Relaxed structures: Ir4In5Ga3

In Ir4In5Ga3, one Ga atom in 6 was replaced by Ge, Cd or Sn. All runs used one cell of 24 atoms, in which the atoms and the lattice relaxed.

Ge substituting for Ga in Ir4In5Ga3 (P-43m), 1 in 6, relaxed in r2SCAN:
{"group": "I-4m2", "cell": {"a": 8.752, "c": 12.383}, "sites": [["Ga", "2d", 0, 0.5, 0.75], ["Ga", "8g", 0.2487, 0.2487, 0], ["Ge", "2c", 0, 0.5, 0.25], ["In", "2a", 0, 0, 0], ["In", "2b", 0, 0, 0.5], ["In", "4e", 0, 0, 0.2484], ["In", "4f", 0, 0.5, 0.503], ["In", "8h", 0.2478, 0.2522, 0.75], ["Ir", "8i", 0, 0.2546, 0.6218], ["Ir", "8i", 0, 0.2614, 0.1245]]}

Ge substituting for Ga in Ir4In5Ga3 (P-43m), 1 in 6, relaxed in PBEsol:
{"group": "I-4m2", "cell": {"a": 8.72, "c": 12.335}, "sites": [["Ga", "2d", 0, 0.5, 0.75], ["Ga", "8g", 0.2489, 0.2489, 0], ["Ge", "2c", 0, 0.5, 0.25], ["In", "2a", 0, 0, 0], ["In", "2b", 0, 0, 0.5], ["In", "4e", 0, 0, 0.2485], ["In", "4f", 0, 0.5, 0.5029], ["In", "8h", 0.2478, 0.2522, 0.75], ["Ir", "8i", 0, 0.2545, 0.6219], ["Ir", "8i", 0, 0.2611, 0.1244]]}

Cd substituting for Ga in Ir4In5Ga3 (P-43m), 1 in 6, relaxed in r2SCAN:
{"group": "I-4m2", "cell": {"a": 8.789, "c": 12.435}, "sites": [["Cd", "2c", 0, 0.5, 0.25], ["Ga", "2d", 0, 0.5, 0.75], ["Ga", "8g", 0.2489, 0.2489, 0.5], ["In", "2a", 0, 0, 0], ["In", "2b", 0, 0, 0.5], ["In", "4e", 0, 0, 0.2514], ["In", "4f", 0, 0.5, 0.0019], ["In", "8h", 0.2492, 0.2508, 0.25], ["Ir", "8i", 0, 0.2473, 0.1168], ["Ir", "8i", 0, 0.2568, 0.6219]]}

Cd substituting for Ga in Ir4In5Ga3 (P-43m), 1 in 6, relaxed in PBEsol:
{"group": "I-4m2", "cell": {"a": 8.753, "c": 12.385}, "sites": [["Cd", "2c", 0, 0.5, 0.25], ["Ga", "2d", 0, 0.5, 0.75], ["Ga", "8g", 0.249, 0.249, 0.5], ["In", "2a", 0, 0, 0], ["In", "2b", 0, 0, 0.5], ["In", "4e", 0, 0, 0.2513], ["In", "4f", 0, 0.5, 0.0021], ["In", "8h", 0.2488, 0.2512, 0.25], ["Ir", "8i", 0, 0.2474, 0.1171], ["Ir", "8i", 0, 0.2568, 0.622]]}

Sn substituting for Ga in Ir4In5Ga3 (P-43m), 1 in 6, relaxed in r2SCAN:
{"group": "I-4m2", "cell": {"a": 8.794, "c": 12.435}, "sites": [["Ga", "2b", 0, 0, 0.5], ["Ga", "8h", 0.2499, 0.2501, 0.75], ["In", "2c", 0, 0.5, 0.25], ["In", "2d", 0, 0.5, 0.75], ["In", "4e", 0, 0, 0.2529], ["In", "4f", 0, 0.5, 0.5003], ["In", "8g", 0.247, 0.247, 0.5], ["Ir", "8i", 0, 0.2451, 0.3717], ["Ir", "8i", 0, 0.2464, 0.8699], ["Sn", "2a", 0, 0, 0]]}

Sn substituting for Ga in Ir4In5Ga3 (P-43m), 1 in 6, relaxed in PBEsol:
{"group": "I-4m2", "cell": {"a": 8.759, "c": 12.389}, "sites": [["Ga", "2d", 0, 0.5, 0.75], ["Ga", "8g", 0.25, 0.25, 0.5], ["In", "2a", 0, 0, 0], ["In", "2b", 0, 0, 0.5], ["In", "4e", 0, 0, 0.2497], ["In", "4f", 0, 0.5, 0.5027], ["In", "8h", 0.2472, 0.2528, 0.75], ["Ir", "8i", 0, 0.2535, 0.1199], ["Ir", "8i", 0, 0.2548, 0.6218], ["Sn", "2c", 0, 0.5, 0.25]]}
